Relaxed structures: NaLaCoWO6

One point defect at a time was put into NaLaCoWO6: Na vacancy; Co vacancy. The perfect cell has 40 atoms. Its lattice was held, and the atoms relaxed.

NaLaCoWO6 (P21/m), spin-polarized, relaxed in r2SCAN:
{"group": "P2_1/m", "cell": {"a": 5.551, "b": 5.507, "c": 7.843, "beta": 90.2}, "sites": [["Co", "2e", 0.2497, 0.75, 0.2552], ["La", "2e", 0.2507, 0.25, 0.0001], ["Na", "2e", 0.2356, 0.25, 0.4992], ["O", "2e", 0.1758, 0.75, 0.9928], ["O", "2e", 0.3354, 0.75, 0.5074], ["O", "4f", 0.0143, 0.5067, 0.7194], ["O", "4f", 0.4907, 0.5095, 0.8003], ["W", "2e", 0.2502, 0.75, 0.7301]]}

NaLaCoWO6 (P21/m), spin-polarized, relaxed in PBEsol:
{"group": "P2_1/m", "cell": {"a": 5.503, "b": 5.47, "c": 7.783, "beta": 90.33}, "sites": [["Co", "2e", 0.2496, 0.75, 0.2544], ["La", "2e", 0.2513, 0.25, 0.9991], ["Na", "2e", 0.2382, 0.25, 0.5], ["O", "2e", 0.1792, 0.75, 0.9942], ["O", "2e", 0.3235, 0.75, 0.5035], ["O", "4f", 0.0101, 0.5034, 0.7232], ["O", "4f", 0.4927, 0.5077, 0.799], ["W", "2e", 0.248, 0.75, 0.7317]]}

A neutral Na vacancy in NaLaCoWO6 (P21/m), 40-atom cell, spin-polarized, relaxed in r2SCAN:
39
Lattice="5.5512 5.507 0.0061 5.5512 -5.507 0.0061 -5.5147 0 -7.8492" pbc="T T T"
La -1.338 -4.135 -7.832
O -0.975 -1.377 -7.826
La -1.338 1.381 -7.832
O -0.956 4.13 -7.805
O -2.716 -0.062 -6.277
O 2.836 2.816 -6.27
O 2.87 -2.706 -6.249
O 2.87 -0.048 -6.249
Co 1.426 -4.101 -5.853
Co 1.426 1.348 -5.853
O -0.105 -2.754 -5.727
W -1.349 -1.377 -5.721
W 4.187 -1.377 -5.707
O -0.105 0.001 -5.727
O 5.505 -0.029 -5.683
O -0.046 2.782 -5.689
O 3.746 4.13 -3.965
O 1.813 -4.193 -3.881
O 3.86 -1.377 -3.944
Na 6.867 -1.377 -3.911
Na -1.291 1.373 -3.924
O 1.813 1.44 -3.881
Na 4.26 1.381 -3.917
O 5.651 -2.772 -2.142
O 5.651 0.018 -2.142
O 0.05 0.081 -2.115
W 1.397 1.366 -2.126
W 6.948 1.388 -2.12
O 5.601 2.672 -2.108
Co 4.147 -1.377 -1.978
Co 4.191 4.13 -1.994
O 2.741 -2.825 -1.59
O 8.284 0.045 -1.572
O 2.741 0.071 -1.59
O 2.733 2.709 -1.578
O 6.571 -4.115 -0.017
La 1.39 -1.377 -0.012
La 6.941 -1.377 -0.001
O 6.571 1.361 -0.017

A neutral Na vacancy in NaLaCoWO6 (P21/m), 40-atom cell, spin-polarized, relaxed in PBEsol:
39
Lattice="5.5027 5.4696 0 5.5027 -5.4696 0 -5.458 0 -7.783" pbc="T T T"
La -1.323 -4.103 -7.774
O -0.966 -1.367 -7.757
La -1.323 1.369 -7.774
O -0.961 4.102 -7.745
O 2.835 -2.702 -6.202
O -2.684 -0.05 -6.211
O 2.835 -0.033 -6.202
O 2.819 2.785 -6.211
Co 1.406 -4.101 -5.806
Co 1.406 1.366 -5.806
O -0.052 -2.744 -5.694
W -1.306 -1.367 -5.687
W 4.148 -1.367 -5.679
O -0.052 0.009 -5.694
O 5.483 -0.02 -5.666
O -0.019 2.755 -5.666
O 1.764 -4.146 -3.873
O 3.85 -1.367 -3.9
Na 6.837 -1.367 -3.887
Na -1.295 1.355 -3.891
O 1.764 1.411 -3.873
Na 4.208 1.38 -3.891
O 3.771 4.102 -3.916
O 5.578 -2.749 -2.117
O 5.578 0.014 -2.117
O 0.029 0.052 -2.092
W 1.377 1.343 -2.1
W 6.88 1.392 -2.1
O 5.532 2.683 -2.092
Co 4.141 -1.367 -1.979
Co 4.149 4.102 -1.974
O 2.727 -2.785 -1.579
O 8.222 0.04 -1.577
O 2.727 0.05 -1.579
O 2.719 2.695 -1.577
O 6.523 -4.094 -0.031
La 1.38 -1.367 -0.003
La 6.883 -1.367 -0.012
O 6.523 1.359 -0.031

A neutral Co vacancy in NaLaCoWO6 (P21/m), 40-atom cell, spin-polarized, relaxed in r2SCAN:
39
Lattice="5.5512 5.507 0.0061 5.5512 -5.507 0.0061 -5.5147 0 -7.8492" pbc="T T T"
O 1.004 -4.093 -7.841
La -4.061 -1.377 -7.838
O 1.004 1.34 -7.841
O -0.968 -1.377 -7.573
O 2.844 -2.703 -6.384
O 2.844 -0.05 -6.384
O -2.72 -0.036 -6.177
O 2.831 2.789 -6.171
Co 1.412 -4.141 -5.893
Co 1.412 1.388 -5.893
W 4.126 -1.377 -5.796
O -0.068 2.798 -5.751
W -1.305 -1.377 -5.662
O 5.483 -0.045 -5.745
O -0.043 -2.744 -5.498
O -0.043 -0.01 -5.498
O 3.674 -1.377 -4.106
O 1.88 -4.097 -3.914
Na 1.372 -1.377 -3.862
Na 6.777 -1.377 -3.899
O 1.88 1.344 -3.914
O 3.716 4.13 -3.863
Na 4.258 -3.871 -3.795
Na 4.258 1.118 -3.795
O 0.086 0.034 -2.251
W 1.424 1.342 -2.163
W 6.975 1.411 -2.157
O 5.637 2.72 -2.245
O 5.739 -2.804 -2.079
O 5.739 0.051 -2.079
Co 4.185 4.13 -1.989
O 8.35 0.083 -1.627
O 2.799 2.671 -1.633
O 2.656 -2.835 -1.478
O 2.656 0.082 -1.478
La 6.879 -1.377 -0.215
La 4.161 -4.034 -0.058
La 4.161 1.28 -0.058
O 4.57 4.13 -0.143

A neutral Co vacancy in NaLaCoWO6 (P21/m), 40-atom cell, spin-polarized, relaxed in PBEsol (doubtful):
39
Lattice="5.5027 5.4696 0 5.5027 -5.4696 0 -5.458 0 -7.783" pbc="T T T"
La -4.035 -1.367 -7.741
O -0.947 -1.367 -7.527
O 2.815 -2.689 -6.349
O 2.815 -0.046 -6.349
O -2.703 -0.027 -6.107
O 2.8 2.762 -6.107
Co 1.386 -4.063 -5.85
Co 1.386 1.328 -5.85
W 4.109 -1.367 -5.776
O 5.45 -0.032 -5.747
O -0.053 2.767 -5.747
W -1.325 -1.367 -5.627
O -0.022 -2.748 -5.499
O -0.022 0.013 -5.499
O 3.663 -1.367 -4.073
O 1.824 -4.048 -3.882
Na 1.352 -1.367 -3.894
O 1.824 1.313 -3.882
Na 4.197 -3.875 -3.793
Na 6.732 -1.367 -3.842
Na 4.197 1.14 -3.793
O 3.804 4.102 -3.815
O 0.035 -0.011 -2.197
O 5.537 2.745 -2.197
W 1.382 1.305 -2.12
W 6.885 1.43 -2.12
O 5.682 -2.777 -2.04
O 5.682 0.042 -2.04
Co 4.145 4.102 -1.988
O 8.339 0.026 -1.662
O 2.836 2.709 -1.662
O 2.652 -2.824 -1.445
O 2.652 0.089 -1.445
La 6.835 -1.367 -0.214
O 4.544 4.102 -0.144
La 4.128 -4.04 -0.032
O 6.509 -4.046 -0.015
La 4.128 1.305 -0.032
O 6.509 1.312 -0.015
